Relaxed structures: Pt2Sn3

The amount of Pb in Pt2Sn3 was varied, by putting it in place of one Pt atom in cells of 40 and 10 atoms. In each cell the atoms and the lattice relaxed.

Pt2Sn3 (P63/mmc), relaxed in LDA (GPAW):
{"group": "P6_3/mmc", "cell": {"a": 4.312, "c": 12.893}, "sites": [["Pt", "4f", "1/3", "2/3", 0.1434], ["Sn", "2b", 0, 0, 0.25], ["Sn", "4f", "1/3", "2/3", 0.5713]]}

Pb substituting for Pt in Pt2Sn3 (P63/mmc), 6.25% Pb, relaxed in r2SCAN (our DFT code):
{"group": "P3m1", "cell": {"a": 8.853, "c": 13.09}, "sites": [["Pb", "1a", 0, 0, 0.1416], ["Pt", "1a", 0, 0, 0.3532], ["Pt", "1c", "2/3", "1/3", 0.6429], ["Pt", "1c", "2/3", "1/3", 0.8567], ["Pt", "3d", 0.0002, 0.5001, 0.3628], ["Pt", "3d", 0.1648, 0.3296, 0.6416], ["Pt", "3d", 0.1694, 0.3388, 0.8554], ["Pt", "3d", 0.5018, 0.0035, 0.1448], ["Sn", "1a", 0, 0, 0.5702], ["Sn", "1a", 0, 0, 0.9048], ["Sn", "1b", "1/3", "2/3", 0.2576], ["Sn", "1b", "1/3", "2/3", 0.7477], ["Sn", "1c", "2/3", "1/3", 0.0707], ["Sn", "1c", "2/3", "1/3", 0.436], ["Sn", "3d", 0.0036, 0.5018, 0.5739], ["Sn", "3d", 0.1657, 0.3313, 0.4288], ["Sn", "3d", 0.1798, 0.3596, 0.066], ["Sn", "3d", 0.3364, 0.1682, 0.7453], ["Sn", "3d", 0.3599, 0.18, 0.2632], ["Sn", "3d", 0.5023, 0.0046, 0.9245]]}

Pb substituting for Pt in Pt2Sn3 (P63/mmc), 6.25% Pb, relaxed in PBEsol (our DFT code):
{"group": "P3m1", "cell": {"a": 8.82, "c": 13.019}, "sites": [["Pb", "1a", 0, 0, 0.1413], ["Pt", "1a", 0, 0, 0.3529], ["Pt", "1c", "2/3", "1/3", 0.6433], ["Pt", "1c", "2/3", "1/3", 0.8558], ["Pt", "3d", 0.0005, 0.5003, 0.3622], ["Pt", "3d", 0.1648, 0.3297, 0.6423], ["Pt", "3d", 0.1695, 0.3389, 0.855], ["Pt", "3d", 0.5018, 0.0037, 0.1456], ["Sn", "1a", 0, 0, 0.5706], ["Sn", "1a", 0, 0, 0.9054], ["Sn", "1b", "1/3", "2/3", 0.2576], ["Sn", "1b", "1/3", "2/3", 0.7479], ["Sn", "1c", "2/3", "1/3", 0.071], ["Sn", "1c", "2/3", "1/3", 0.4355], ["Sn", "3d", 0.0034, 0.5017, 0.574], ["Sn", "3d", 0.1656, 0.3312, 0.4287], ["Sn", "3d", 0.1801, 0.3602, 0.0663], ["Sn", "3d", 0.3362, 0.1681, 0.7454], ["Sn", "3d", 0.3586, 0.1793, 0.2624], ["Sn", "3d", 0.5024, 0.0048, 0.9243]]}

Pb substituting for Pt in Pt2Sn3 (P63/mmc), 6.25% Pb, relaxed in HSE06 (our DFT code):
{"group": "P3m1", "cell": {"a": 8.827, "c": 13.047}, "sites": [["Pb", "1a", 0, 0, 0.1407], ["Pt", "1a", 0, 0, 0.3514], ["Pt", "1c", "2/3", "1/3", 0.643], ["Pt", "1c", "2/3", "1/3", 0.8566], ["Pt", "3d", 0.0004, 0.5002, 0.3629], ["Pt", "3d", 0.1646, 0.3292, 0.6419], ["Pt", "3d", 0.1694, 0.3389, 0.8556], ["Pt", "3d", 0.5018, 0.0037, 0.1451], ["Sn", "1a", 0, 0, 0.5695], ["Sn", "1a", 0, 0, 0.9036], ["Sn", "1b", "1/3", "2/3", 0.2576], ["Sn", "1b", "1/3", "2/3", 0.7476], ["Sn", "1c", "2/3", "1/3", 0.0705], ["Sn", "1c", "2/3", "1/3", 0.4362], ["Sn", "3d", 0.0039, 0.502, 0.5738], ["Sn", "3d", 0.1655, 0.331, 0.429], ["Sn", "3d", 0.1798, 0.3597, 0.066], ["Sn", "3d", 0.3368, 0.1684, 0.7452], ["Sn", "3d", 0.3601, 0.1801, 0.2633], ["Sn", "3d", 0.5024, 0.0047, 0.9249]]}

Pb substituting for Pt in Pt2Sn3 (P63/mmc), 6.25% Pb, relaxed in HISS (our DFT code):
{"group": "P3m1", "cell": {"a": 8.779, "c": 12.985}, "sites": [["Pb", "1a", 0, 0, 0.1398], ["Pt", "1a", 0, 0, 0.3496], ["Pt", "1c", "2/3", "1/3", 0.6428], ["Pt", "1c", "2/3", "1/3", 0.8569], ["Pt", "3d", 0.0004, 0.5002, 0.3633], ["Pt", "3d", 0.1647, 0.3295, 0.6419], ["Pt", "3d", 0.1694, 0.3388, 0.8559], ["Pt", "3d", 0.5017, 0.0035, 0.1452], ["Sn", "1a", 0, 0, 0.5686], ["Sn", "1a", 0, 0, 0.9024], ["Sn", "1b", "1/3", "2/3", 0.2574], ["Sn", "1b", "1/3", "2/3", 0.7472], ["Sn", "1c", "2/3", "1/3", 0.0701], ["Sn", "1c", "2/3", "1/3", 0.4364], ["Sn", "3d", 0.004, 0.502, 0.5735], ["Sn", "3d", 0.1653, 0.3305, 0.4292], ["Sn", "3d", 0.1794, 0.3588, 0.0659], ["Sn", "3d", 0.3371, 0.1686, 0.7453], ["Sn", "3d", 0.3604, 0.1802, 0.2637], ["Sn", "3d", 0.5023, 0.0046, 0.9258]]}

Pb substituting for Pt in Pt2Sn3 (P63/mmc), 25% Pb, relaxed in r2SCAN (our DFT code):
10
Lattice="4.3595 0 0 -2.1797 3.7754 0 0 0 14.7812" pbc="T T T"
Sn 2.18 1.258 0.24
Pb 0 2.517 2.42
Sn 0 0 4.487
Pt 0 2.517 5.683
Sn 2.18 1.258 6.646
Sn 0 2.517 8.526
Pt 2.18 1.258 9.438
Sn 0 0 10.913
Pt 2.18 1.258 12.208
Sn 0 2.517 13.346

Pb substituting for Pt in Pt2Sn3 (P63/mmc), 25% Pb, relaxed in PBEsol (our DFT code):
10
Lattice="4.3438 0 0 -2.1719 3.7618 0 0 0 14.6333" pbc="T T T"
Sn 2.172 1.254 0.285
Pb 0 2.508 2.358
Sn 0 0 4.417
Pt 0 2.508 5.608
Sn 2.172 1.254 6.571
Sn 0 2.508 8.443
Pt 2.172 1.254 9.358
Sn 0 0 10.807
Pt 2.172 1.254 12.105
Sn 0 2.508 13.215

Pb substituting for Pt in Pt2Sn3 (P63/mmc), 25% Pb, relaxed in LDA (GPAW):
10
Lattice="4.3058 0 0 -2.1529 3.729 0 0 0 14.4281" pbc="T T T"
Sn 2.153 1.243 0.312
Pb 0 2.486 2.302
Sn 0 0 4.328
Pt 0 2.486 5.517
Sn 2.153 1.243 6.466
Sn 0 2.486 8.323
Pt 2.153 1.243 9.228
Sn 0 0 10.661
Pt 2.153 1.243 11.952
Sn 0 2.486 13.051

Pb substituting for Pt in Pt2Sn3 (P63/mmc), 25% Pb, relaxed in SCAN (VASP):
10
Lattice="4.3191 0 0 -2.1596 3.7405 0 0 0 14.6637" pbc="T T T"
Sn 2.16 1.247 0.223
Pb 0 2.494 2.418
Sn 0 0 4.485
Pt 0 2.494 5.668
Sn 2.16 1.247 6.603
Sn 0 2.494 8.467
Pt 2.16 1.247 9.359
Sn 0 0 10.809
Pt 2.16 1.247 12.096
Sn 0 2.494 13.191

Pb substituting for Pt in Pt2Sn3 (P63/mmc), 25% Pb, relaxed in HSE06 (our DFT code):
10
Lattice="4.3503 0 0 -2.1752 3.7675 0 0 0 14.7761" pbc="T T T"
Sn 2.175 1.256 0.222
Pb 0 2.512 2.436
Sn 0 0 4.511
Pt 0 2.512 5.686
Sn 2.175 1.256 6.65
Sn 0 2.512 8.522
Pt 2.175 1.256 9.431
Sn 0 0 10.904
Pt 2.175 1.256 12.195
Sn 0 2.512 13.323

Pb substituting for Pt in Pt2Sn3 (P63/mmc), 25% Pb, relaxed in HISS (our DFT code):
10
Lattice="4.3302 0 0 -2.1651 3.75 0 0 0 14.7453" pbc="T T T"
Sn 2.165 1.25 0.198
Pb 0 2.5 2.47
Sn 0 0 4.514
Pt 0 2.5 5.676
Sn 2.165 1.25 6.642
Sn 0 2.5 8.495
Pt 2.165 1.25 9.402
Sn 0 0 10.876
Pt 2.165 1.25 12.159
Sn 0 2.5 13.295
